Relaxed structures: InAlO2

In InAlO2, one Al atom in 7 was replaced by Si, Ti or Ge. All runs used one cell of 28 atoms, in which the atoms and the lattice relaxed.

InAlO2 (R-3m), relaxed in SG4 (VASP):
{"group": "R-3m", "cell": {"a": 2.898, "c": 19.313}, "sites": [["Al", "3b", 0, 0, 0.5], ["In", "3a", 0, 0, 0], ["O", "6c", 0, 0, 0.1169]]}

Si substituting for Al in InAlO2 (R-3m), 1 in 7, relaxed in r2SCAN (VASP):
{"group": "R-3", "cell": {"a": 7.636, "c": 19.75}, "sites": [["Al", "18f", 0.0483, 0.81, 0.6662], ["In", "3b", 0, 0, 0.5], ["In", "18f", 0.0479, 0.8103, 0.1696], ["O", "6c", 0, 0, 0.3828], ["O", "18f", 0.0446, 0.8203, 0.0475], ["O", "18f", 0.0478, 0.8094, 0.2855], ["Si", "3a", 0, 0, 0]]}

Si substituting for Al in InAlO2 (R-3m), 1 in 7, relaxed in PBEsol (VASP):
{"group": "R-3", "cell": {"a": 7.644, "c": 19.719}, "sites": [["Al", "18f", 0.0484, 0.81, 0.6662], ["In", "3b", 0, 0, 0.5], ["In", "18f", 0.0478, 0.8103, 0.1695], ["O", "6c", 0, 0, 0.3831], ["O", "18f", 0.0445, 0.8203, 0.0478], ["O", "18f", 0.0479, 0.8095, 0.2853], ["Si", "3a", 0, 0, 0]]}

Si substituting for Al in InAlO2 (R-3m), 1 in 7, relaxed in SG4 (VASP):
{"group": "R-3", "cell": {"a": 7.637, "c": 19.7}, "sites": [["Al", "18f", 0.0484, 0.81, 0.6662], ["In", "3b", 0, 0, 0.5], ["In", "18f", 0.0478, 0.8102, 0.1694], ["O", "6c", 0, 0, 0.3831], ["O", "18f", 0.0445, 0.8204, 0.0478], ["O", "18f", 0.0479, 0.8095, 0.2853], ["Si", "3a", 0, 0, 0]]}

Ti substituting for Al in InAlO2 (R-3m), 1 in 7, relaxed in r2SCAN (VASP):
{"group": "R-3", "cell": {"a": 7.718, "c": 19.815}, "sites": [["Al", "18f", 0.045, 0.2344, 0.1662], ["In", "3a", 0, 0, 0], ["In", "18f", 0.0473, 0.2387, 0.6708], ["O", "6c", 0, 0, 0.118], ["O", "18f", 0.046, 0.2376, 0.7855], ["O", "18f", 0.0485, 0.2433, 0.5492], ["Ti", "3b", 0, 0, 0.5]]}

Ti substituting for Al in InAlO2 (R-3m), 1 in 7, relaxed in PBEsol (VASP):
{"group": "R-3", "cell": {"a": 7.72, "c": 19.764}, "sites": [["Al", "18f", 0.0454, 0.8105, 0.6661], ["In", "3b", 0, 0, 0.5], ["In", "18f", 0.0472, 0.8085, 0.1705], ["O", "6c", 0, 0, 0.3824], ["O", "18f", 0.0458, 0.8084, 0.2853], ["O", "18f", 0.0482, 0.8059, 0.0495], ["Ti", "3a", 0, 0, 0]]}

Ti substituting for Al in InAlO2 (R-3m), 1 in 7, relaxed in SG4 (VASP):
{"group": "R-3", "cell": {"a": 7.713, "c": 19.749}, "sites": [["Al", "18f", 0.0453, 0.2348, 0.1661], ["In", "3a", 0, 0, 0], ["In", "18f", 0.0473, 0.2386, 0.6705], ["O", "6c", 0, 0, 0.1176], ["O", "18f", 0.0458, 0.2375, 0.7852], ["O", "18f", 0.0482, 0.2425, 0.5496], ["Ti", "3b", 0, 0, 0.5]]}

Ge substituting for Al in InAlO2 (R-3m), 1 in 7, relaxed in r2SCAN (VASP):
{"group": "R-3", "cell": {"a": 7.688, "c": 19.818}, "sites": [["Al", "18f", 0.046, 0.2355, 0.1663], ["Ge", "3b", 0, 0, 0.5], ["In", "3a", 0, 0, 0], ["In", "18f", 0.0476, 0.2381, 0.6704], ["O", "6c", 0, 0, 0.1177], ["O", "18f", 0.0471, 0.2363, 0.5485], ["O", "18f", 0.0472, 0.2379, 0.7855]]}

Ge substituting for Al in InAlO2 (R-3m), 1 in 7, relaxed in PBEsol (VASP):
{"group": "R-3", "cell": {"a": 7.697, "c": 19.784}, "sites": [["Al", "18f", 0.046, 0.2355, 0.1663], ["Ge", "3b", 0, 0, 0.5], ["In", "3a", 0, 0, 0], ["In", "18f", 0.0476, 0.238, 0.6702], ["O", "6c", 0, 0, 0.1174], ["O", "18f", 0.0471, 0.2364, 0.5488], ["O", "18f", 0.0472, 0.2379, 0.7852]]}

Ge substituting for Al in InAlO2 (R-3m), 1 in 7, relaxed in SG4 (VASP):
{"group": "R-3", "cell": {"a": 7.689, "c": 19.769}, "sites": [["Al", "18f", 0.046, 0.8105, 0.6663], ["Ge", "3a", 0, 0, 0], ["In", "3b", 0, 0, 0.5], ["In", "18f", 0.0476, 0.8095, 0.1703], ["O", "6c", 0, 0, 0.3826], ["O", "18f", 0.0471, 0.8107, 0.0489], ["O", "18f", 0.0472, 0.8093, 0.2852]]}
